Pd7Ni2Cu19 (P4/mmm)

The starting structure is that of PdCu3 (P4/mmm), with the Cu on one of its sites replaced by Ni.

VASP relaxed the atoms and the lattice in PBE, with PBE PAW potentials (Ni_pv, Cu, Pd), a 520 eV cutoff, Gaussian smearing of 0.1 eV and 7×7×1 k-points along the computed cell's own vectors. The spins are collinear and spin–orbit coupling is left out, so no moment has an orbital part. An atom's moment is the part within a sphere round it, so the atoms' moments needn't add up to the cell's.

Computing times, on virtual CPUs of a shared Intel Xeon server
Method | k-points | Work | Runs | Total CPU time
PBE (VASP) | 7×7×1 | 1 cell of 28 atoms, relaxed | 3 | 5.9 h
A total includes any relaxation, mostly from another method's geometry, and further runs for band edges, spin states, other properties or references, whose cells and meshes can differ.

The PBE formation energy is against the pure elements, each relaxed by the same method, and has no fitted corrections. In a test on known compounds, such values lay typically 0.05 eV per atom from measured enthalpies, and over 0.18 in one case of ten. It doesn't show whether the crystal is stable against other compounds.

The crystal is tetragonal, P4/mmm (No. 123), with a = 3.711 Å, c = 26.050 Å. These and the sites are of the conventional cell, and the computed one has 28 atoms.

Element | Site | Position | Spin moment in PBE (μB)
Ni | 2g | 0, 0, 0.2142 | 0.00
Cu | 4i | 0, 1/2, 0.1436 | 0.00
Cu | 2g | 0, 0, 0.0717 | 0.00
Cu | 2h | 1/2, 1/2, 0.3562 | 0.00
Cu | 4i | 0, 1/2, 0.2845 | 0.00
Cu | 4i | 0, 1/2, 0.4280 | 0.00
Cu | 1d | 1/2, 1/2, 1/2 | 0.00
Cu | 2f | 0, 1/2, 0 | 0.00
Pd | 2g | 0, 0, 0.3564 | 0.00
Pd | 2h | 1/2, 1/2, 0.0717 | 0.00
Pd | 2h | 1/2, 1/2, 0.2139 | 0.00
Pd | 1b | 0, 0, 1/2 | 0.00

Property | Method and value
Net spin moment of the 28-atom cell | PBE gives 0.00 μB
Formation energy | PBE gives −0.081 eV/atom
Volume | PBE gives 12.81 Å³ per atom

In PBE the state given has no atom with a moment of 0.1 μB or more, and no gap or one of under 0.1 eV. Its spins started with sizes of 1.5 μB on Ni. The crystal was first relaxed from a start with parallel spins, and one other pattern of signs was then tried at that geometry. That ended with much the same moments as the first. An order that wasn't tried may lie lower. The relaxation kept the symmetry of the atoms and their starting spins. Any distortions of under 0.02 Å were then averaged out.